Crystal record: Cu5InF8 (C2/m)

This crystal was built from Ag5InF8 (C2/m) by replacing Ag by Cu.

VASP relaxed the cell in HSE06, with PBE PAW potentials (F, Cu, In_d), a 520 eV cutoff, Gaussian smearing of 0.1 eV, 25% exact exchange screened at 0.2 1/Å, and energies, forces and stresses corrected to twice the k-points along each axis by r2SCAN's change. A copy was also relaxed with r2SCAN (VASP), the machine-learned potential PET-MAD-S 1.6 and PBEsol (GPAW).

Computing times, on virtual CPUs of a shared Intel Xeon server
Method | k-points | One run
HSE06 (VASP) | 2×2×2 | not given
PBEsol (GPAW) | 4×4×4 | 2.6 min on 4 CPUs
r2SCAN (VASP) | 4×4×4 | not given
PET-MAD-S 1.6 | n/a | under 1 s on 1 CPU
One run is the wall time to compute the 14-atom cell from scratch, at fixed geometry with those k-points, plus any analysis of its bands, orbitals and charges, which differs between methods. Semilocal runs correct the energies, forces and stresses of HSE06 (VASP) for a coarse k-mesh, and a single run's time leaves them out.

A machine-learned potential finds that this structure, once disturbed, distorts and gains at least 48 meV per atom. The HSE06 k-mesh is coarse, which can put its gap about 0.1 eV off.

Monoclinic, C2/m (No. 12), with a = 10.003 Å, b = 6.672 Å, c = 7.376 Å, β = 119.9°
F 4i (0.2252, 0, 0.739), 4i (0.2179, 0, 0.115), 8j (0.0491, 0.219, 0.336)
Cu 2a (0, 0, 0), 4e (1/4, 1/4, 0), 4i (0.5661, 0, 0.347)
In 2c (0, 0, 1/2)

In has 6 F at 2.06 to 2.11 Å.

Method | Band gap (eV) | Formation energy (eV/atom) | Volume per atom (Å³) | Harmonic-mean electron mass (m_e)
HSE06 | 2.07 | −1.547 | 15.25 | n/a
r2SCAN | 0.48 | −1.537 | 13.72 | 1.412
PET-MAD-S 1.6 | n/a | −1.531 | 13.85 | n/a
PBEsol | 0.23 | −1.260 | 13.68 | n/a

In HSE06 the gap is nearly direct; the valence edge is mainly Cu d.

At 0 K, PET-MAD-S 1.6 finds it unstable against strain.